Relaxed structures: Bi2Sb4Se2Te7

Biaxial strain was applied to Bi2Sb4Se2Te7 in the (100) plane. Positive strain is tensile. Indices refer to the conventional cell of the ordered crystal (Cm). The atoms and the rest of the lattice relaxed, so that the only stress is the imposed one.

Bi2Sb4Se2Te7 (Cm), relaxed in PBE+D3(BJ):
{"group": "Cm", "cell": {"a": 22.13, "b": 4.255, "c": 10.195, "beta": 103.9}, "sites": [["Bi", "2a", 0.1336, 0, 0.199], ["Bi", "2a", 0.2029, 0, 0.7863], ["Sb", "2a", 0.0283, 0.5, 0.8002], ["Sb", "2a", 0.2998, 0.5, 0.1967], ["Sb", "2a", 0.3663, 0.5, 0.7941], ["Sb", "2a", 0.4666, 0, 0.2054], ["Se", "2a", 0.2439, 0.5, 0.6334], ["Se", "2a", 0.4048, 0, 0.6472], ["Te", "2a", 0.0642, 0, 0.6264], ["Te", "2a", 0.097, 0.5, 0.38], ["Te", "2a", 0.1656, 0.5, 0.9865], ["Te", "2a", 0.2675, 0, 0.3734], ["Te", "2a", 0.335, 0, 0.9947], ["Te", "2a", 0.4271, 0.5, 0.3751], ["Te", "2a", 0.4973, 0.5, 0.0016]]}

Bi2Sb4Se2Te7 (Cm), -3% biaxial strain in the (100) plane, relaxed in PBE+D3(BJ):
{"group": "Cm", "cell": {"a": 22.704, "b": 4.128, "c": 9.888, "beta": 105.67}, "sites": [["Bi", "2a", 0.1342, 0, 0.2016], ["Bi", "2a", 0.2035, 0, 0.7814], ["Sb", "2a", 0.0284, 0.5, 0.7995], ["Sb", "2a", 0.2994, 0.5, 0.1995], ["Sb", "2a", 0.3673, 0.5, 0.7903], ["Sb", "2a", 0.4659, 0, 0.2105], ["Se", "2a", 0.2435, 0.5, 0.6235], ["Se", "2a", 0.4053, 0, 0.6381], ["Te", "2a", 0.064, 0, 0.6224], ["Te", "2a", 0.0973, 0.5, 0.3866], ["Te", "2a", 0.1655, 0.5, 0.9846], ["Te", "2a", 0.2676, 0, 0.3808], ["Te", "2a", 0.3353, 0, 0.9931], ["Te", "2a", 0.4263, 0.5, 0.3844], ["Te", "2a", 0.4965, 0.5, 0.0037]]}

Bi2Sb4Se2Te7 (Cm), -1.5% biaxial strain in the (100) plane, relaxed in PBE+D3(BJ):
{"group": "Cm", "cell": {"a": 22.388, "b": 4.192, "c": 10.042, "beta": 104.7}, "sites": [["Bi", "2a", 0.1338, 0, 0.2003], ["Bi", "2a", 0.2033, 0, 0.7837], ["Sb", "2a", 0.0285, 0.5, 0.7998], ["Sb", "2a", 0.2996, 0.5, 0.1983], ["Sb", "2a", 0.3668, 0.5, 0.7918], ["Sb", "2a", 0.4662, 0, 0.2082], ["Se", "2a", 0.2437, 0.5, 0.628], ["Se", "2a", 0.4051, 0, 0.6423], ["Te", "2a", 0.0642, 0, 0.6242], ["Te", "2a", 0.0971, 0.5, 0.3837], ["Te", "2a", 0.1656, 0.5, 0.9856], ["Te", "2a", 0.2675, 0, 0.3773], ["Te", "2a", 0.3352, 0, 0.9939], ["Te", "2a", 0.4267, 0.5, 0.3803], ["Te", "2a", 0.4968, 0.5, 0.0026]]}

Bi2Sb4Se2Te7 (Cm), +1.5% biaxial strain in the (100) plane, relaxed in PBE+D3(BJ):
{"group": "Cm", "cell": {"a": 21.92, "b": 4.319, "c": 10.347, "beta": 103.27}, "sites": [["Bi", "2a", 0.2977, 0.5, 0.2107], ["Bi", "2a", 0.3663, 0.5, 0.8024], ["Sb", "2a", 0.033, 0.5, 0.7982], ["Sb", "2a", 0.1342, 0, 0.203], ["Sb", "2a", 0.2, 0, 0.8055], ["Sb", "2a", 0.472, 0, 0.1991], ["Se", "2a", 0.0957, 0.5, 0.3471], ["Se", "2a", 0.2561, 0, 0.3603], ["Te", "2a", 0.0022, 0, 0.9993], ["Te", "2a", 0.0723, 0, 0.6313], ["Te", "2a", 0.1652, 0.5, 0.0044], ["Te", "2a", 0.232, 0.5, 0.6312], ["Te", "2a", 0.3344, 0, 0.0125], ["Te", "2a", 0.4029, 0, 0.6244], ["Te", "2a", 0.436, 0.5, 0.3706]]}

Bi2Sb4Se2Te7 (Cm), +3% biaxial strain in the (100) plane, relaxed in PBE+D3(BJ):
{"group": "Cm", "cell": {"a": 21.741, "b": 4.383, "c": 10.501, "beta": 102.83}, "sites": [["Bi", "2a", 0.2986, 0.5, 0.2074], ["Bi", "2a", 0.3659, 0.5, 0.804], ["Sb", "2a", 0.0323, 0.5, 0.8024], ["Sb", "2a", 0.135, 0, 0.1996], ["Sb", "2a", 0.1995, 0, 0.8081], ["Sb", "2a", 0.4726, 0, 0.198], ["Se", "2a", 0.0966, 0.5, 0.3409], ["Se", "2a", 0.2566, 0, 0.3534], ["Te", "2a", 0.0017, 0, 0.0002], ["Te", "2a", 0.0712, 0, 0.6383], ["Te", "2a", 0.1653, 0.5, 0.0036], ["Te", "2a", 0.2311, 0.5, 0.6365], ["Te", "2a", 0.3344, 0, 0.0115], ["Te", "2a", 0.4026, 0, 0.6295], ["Te", "2a", 0.4366, 0.5, 0.3667]]}

Bi2Sb4Se2Te7 (Cm), +3% biaxial strain in the (100) plane, other dimensions held, relaxed in PBE+D3(BJ):
{"group": "Cm", "cell": {"a": 22.172, "b": 4.383, "c": 10.5, "beta": 104.31}, "sites": [["Bi", "2a", 0.1348, 0, 0.1964], ["Bi", "2a", 0.201, 0, 0.7933], ["Sb", "2a", 0.0266, 0.5, 0.8021], ["Sb", "2a", 0.3011, 0.5, 0.191], ["Sb", "2a", 0.3646, 0.5, 0.8005], ["Sb", "2a", 0.4682, 0, 0.197], ["Se", "2a", 0.242, 0.5, 0.6479], ["Se", "2a", 0.4024, 0, 0.6597], ["Te", "2a", 0.0623, 0, 0.6347], ["Te", "2a", 0.0985, 0.5, 0.3702], ["Te", "2a", 0.1653, 0.5, 0.9887], ["Te", "2a", 0.2703, 0, 0.3621], ["Te", "2a", 0.3349, 0, 0.9958], ["Te", "2a", 0.4299, 0.5, 0.3604], ["Te", "2a", 0.4982, 0.5, 0.0001]]}
